Relaxed structures: MgZnO2

Biaxial strain was applied to MgZnO2 in the (001) plane. Positive strain is tensile. Indices refer to the conventional cell of the ordered crystal (Pmn21). On the hexagonal axes of the simpler crystal in which Mg and Zn aren't told apart, (001) is of the type {0001}. The atoms and the rest of the lattice relaxed, so that the only stress is the imposed one.

MgZnO2 (Pmn21), -0.8% biaxial strain in the (001) plane, relaxed in PBE (VASP):
{"group": "Pmn2_1", "cell": {"a": 3.276, "b": 5.628, "c": 5.283}, "sites": [["Mg", "2a", 0, 0.0831, 0.9974], ["O", "2a", 0, 0.0766, 0.6207], ["O", "2a", 0, 0.4156, 0.1197], ["Zn", "2a", 0, 0.4131, 0.5016]]}

MgZnO2 (Pmn21), +0.8% biaxial strain in the (001) plane, relaxed in PBE (VASP):
{"group": "Pmn2_1", "cell": {"a": 3.328, "b": 5.719, "c": 5.201}, "sites": [["Mg", "2a", 0, 0.0832, 0.0011], ["O", "2a", 0, 0.077, 0.6168], ["O", "2a", 0, 0.4158, 0.116], ["Zn", "2a", 0, 0.4135, 0.5055]]}

MgZnO2 (Pmn21), +1.6% biaxial strain in the (001) plane, relaxed in PBE (VASP):
{"group": "Pmn2_1", "cell": {"a": 3.355, "b": 5.764, "c": 5.156}, "sites": [["Mg", "2a", 0, 0.0833, 0.0033], ["O", "2a", 0, 0.0772, 0.6149], ["O", "2a", 0, 0.416, 0.1139], ["Zn", "2a", 0, 0.4136, 0.5074]]}

MgZnO2 (Pmn21), +1.6% biaxial strain in the (001) plane, other dimensions held, relaxed in PBE (VASP):
{"group": "Pmn2_1", "cell": {"a": 3.355, "b": 5.764, "c": 5.243}, "sites": [["Mg", "2a", 0, 0.0832, 0.0009], ["O", "2a", 0, 0.0773, 0.6168], ["O", "2a", 0, 0.4159, 0.1164], ["Zn", "2a", 0, 0.4137, 0.5053]]}
